In4GaAsBi4 (Imm2)

In4GaAsBi4 was derived from In4GaAsSb4 (Imm2; itself made from InSb by substitution) by replacing Sb by Bi.

How was it computed?
Structure relaxed by r2SCAN in our DFT code. Relaxed separately: PBEsol (our DFT code).

Computing times, on virtual CPUs of a shared AMD EPYC server
Method | k-points | One run
r2SCAN (our DFT code) | 7×7×7 | 3.9 min on 2 CPUs
PBEsol (our DFT code) | 7×7×7 | 2.8 min on 1 CPU
TASK (VASP) | 7×7×7 | not given
r2SCAN+D3(BJ) (our DFT code) | 7×7×7 | 92 s on 2 CPUs
HSE06 (our DFT code) | 7×7×7 | 2.1 min on 16 CPUs
HISS+SOC (our DFT code) | 4×4×4 | 3.7 min on 16 CPUs
One run is the wall time to compute the 10-atom cell from scratch, at fixed geometry with those k-points, plus any analysis of its bands, orbitals and charges, which differs between methods.

For the thermal conductivity, force constants were fitted to randomly displaced supercells, with k-meshes of their own, for the phonons' Boltzmann equation with three-phonon, four-phonon and isotope scattering. The crystal is perfect, ordered and at its 0 K volume, and conduction and scattering by electrons are left out. With r2SCAN or PBEsol, half of about 90 measured crystals came within a fifth and nine in ten within a factor of 2, not counting the softest and most anharmonic, for which no value is given. Where a gap was too narrow for Born charges, long-range dipole forces are left out, which in tests changed a value by up to about 10%. A random alloy can conduct several times less than an ordered one, and tens of times less if its masses differ widely. A learned potential lacks long-range dipole forces, and is typically 10 to 25% from DFT.

Where are the atoms?
The crystal is orthorhombic (Imm2). Its primitive cell in POSCAR format:
In4GaAsBi4
1.0
0 -4.6277 0
-4.625 0 0
2.3125 -2.3139 -16.3902
Ga As In Bi
1 1 4 4
Direct
0.804 0.196 0.3919
0.4475 0.0525 0.1049
0.9911 0.0089 0.0177
0.4039 0.596 0.1921
0.2036 0.7964 0.5928
0.5971 0.4029 0.8057
0.8507 0.6493 0.2986
0.2571 0.2429 0.4857
0.6505 0.8495 0.699
0.0442 0.4558 0.9115

What is known of its stability?
At 0 K, r2SCAN finds no imaginary vibration at the zone centre.

What does the calculation predict?
Property | Method and value
Formation energy (eV/atom) | r2SCAN gives −0.103, PBEsol gives 0.031
Volume per atom (Å³) | r2SCAN gives 35.08, PBEsol gives 34.59
Mean lattice thermal conductivity at 300 K (W/(m K)) | r2SCAN gives 3.4, PBEsol gives 1.9
Bulk modulus (GPa) | PBEsol gives 40

It has no band gap in r2SCAN. It has none in HSE06 either. With a new fit of force constants to other supercells, with denser k-meshes, and a denser mesh of phonons, r2SCAN gives a mean lattice thermal conductivity at 300 K of 3.7 W/(m K).